Orthorhombic CsKPdCl4 from first principles

This crystal was built from Cs2PdCl4 (P4/mmm) by replacing 50% of the Cs by K in an ordered pattern.

Method
Structure relaxed by PBEsol in the program VASP. Also run on that structure: r2SCAN (VASP). Relaxed separately: the machine-learned potential PET-OMAD-S.

Computing times, on virtual CPUs of a shared server
Method | k-points | One run
PBEsol (VASP) | 4×4×4 | 2.7 min on 2 CPUs
r2SCAN (VASP) | 4×4×4 | 13 min on 2 CPUs
PET-OMAD-S | n/a | under 1 s on 1 CPU
One run is the wall time to compute the 14-atom cell from scratch, at fixed geometry with those k-points, plus any analysis of its bands, orbitals and charges, which differs between methods.

Structure
The crystal is orthorhombic (Imma). Its primitive cell in extended XYZ format, in Å:
14
Lattice="-0.101 -7.1693 4.4128 7.1693 0.101 4.4128 0.101 7.1693 4.4128" pbc="T T T"
Cl 1.514 -5.554 4.634
Cl 1.615 1.615 4.192
Cl 5.655 5.655 8.604
Cl 5.554 -1.514 9.047
Cl 1.622 -1.622 4.413
Cl 1.723 5.548 4.413
Cl 5.548 1.723 8.826
Cl 5.548 1.723 4.413
Pd 0 0 0
Pd 0 0 4.413
K 0.051 3.585 2.206
K 3.585 0.051 2.206
Cs -0.051 -3.585 2.206
Cs 3.585 0.051 6.619

Properties
Property | Method and value
Band gap (eV) | PBEsol gives 1.64, r2SCAN gives 1.97
Formation energy (eV/atom) | PBEsol gives −1.431, PET-OMAD-S gives −1.424
Volume per atom (Å³) | PBEsol gives 32.39, PET-OMAD-S gives 32.38
Bulk modulus (GPa) | PET-OMAD-S gives 12
Harmonic-mean electron mass (m_e) | PBEsol gives 1.185

In PBEsol the gap is direct in this ordered cell; the valence edge is mainly Pd d and Cl p; the conduction edge is mainly Pd d and Cl p.

Stability
At 0 K, PET-OMAD-S finds no imaginary vibration at the zone centre. Its PBEsol energy of mixing from Cs2PdCl4 and K2PdCl4 in the P4/mmm structure is +8 meV/atom.